Relaxed structures from a DFT study of β-Ga2O3 (C2/m) with H on 5.56% of the O sites (3.2×10²¹ cm⁻³); periodic array of neutral dopants, site beside 3 Ga (1 of them tetrahedral), at the undoped r2SCAN lattice

They can include metastable forms, forms that only their symmetry keeps from distorting, and reference structures, such as a clean host or a free molecule. Many lattices were held, and may come from another functional.

A doped cell (12 Ga, 1 H and 17 O atoms), relaxed in r2SCAN on the undoped crystal's lattice:
30
Lattice="-1.3886 0 5.6408 6.1282 4.5596 0.0024 -6.1282 4.5596 -0.0024" pbc="T T T"
O 2.033 3.04 0.274
O -4.096 4.551 0.376
O 2.032 6.088 0.378
Ga -2.184 7.599 1.022
Ga -2.203 1.53 1.073
Ga -2.203 4.549 1.073
O -0.302 1.529 1.355
O -0.302 4.551 1.355
O -0.291 7.599 1.394
Ga 0.746 3.04 1.685
Ga -5.439 4.571 1.684
Ga 0.69 6.068 1.687
O -2.595 3.04 2.223
O 3.541 4.542 2.197
O -2.587 6.097 2.194
H 1.134 3.04 3.321
O -4.945 4.579 3.454
O 1.183 6.06 3.456
Ga -2.109 3.04 3.995
Ga 4.053 4.562 3.966
Ga -2.076 6.077 3.964
O -1.072 1.531 4.223
O -1.072 4.549 4.223
O -1.078 7.599 4.265
Ga 0.822 7.599 4.602
Ga 0.791 1.461 4.692
Ga 0.791 4.619 4.692
O -3.435 3.04 5.303
O 2.706 4.543 5.264
O -3.423 6.096 5.262

A doped cell (12 Ga, 1 H and 17 O atoms), relaxed in r2SCAN on the undoped crystal's lattice:
30
Lattice="-1.3886 0 5.6408 6.1282 4.5596 0.0024 -6.1282 4.5596 -0.0024" pbc="T T T"
O 2.018 3.04 0.344
O -4.09 4.527 0.333
O 2.038 6.112 0.335
Ga -2.238 7.599 1.028
Ga -2.188 1.517 1.07
Ga -2.188 4.563 1.07
O -0.313 7.599 1.311
O -0.292 1.514 1.39
O -0.292 4.566 1.39
Ga -5.425 4.55 1.642
Ga 0.703 6.089 1.644
Ga 0.704 3.04 1.669
O -2.567 3.04 2.215
O 3.543 4.55 2.204
O -2.585 6.089 2.202
O 1.175 3.04 3.444
O -4.998 4.527 3.432
O 1.131 6.112 3.434
Ga -2.033 3.04 3.976
Ga 4.003 4.545 3.978
Ga -2.125 6.094 3.975
H -1.317 7.599 4.212
O -1.09 1.486 4.268
O -1.09 4.594 4.268
Ga 0.804 1.514 4.592
Ga -5.14 3.04 4.622
Ga 0.804 4.565 4.592
O -3.349 3.04 5.312
O 2.686 4.568 5.296
O -3.442 6.071 5.293
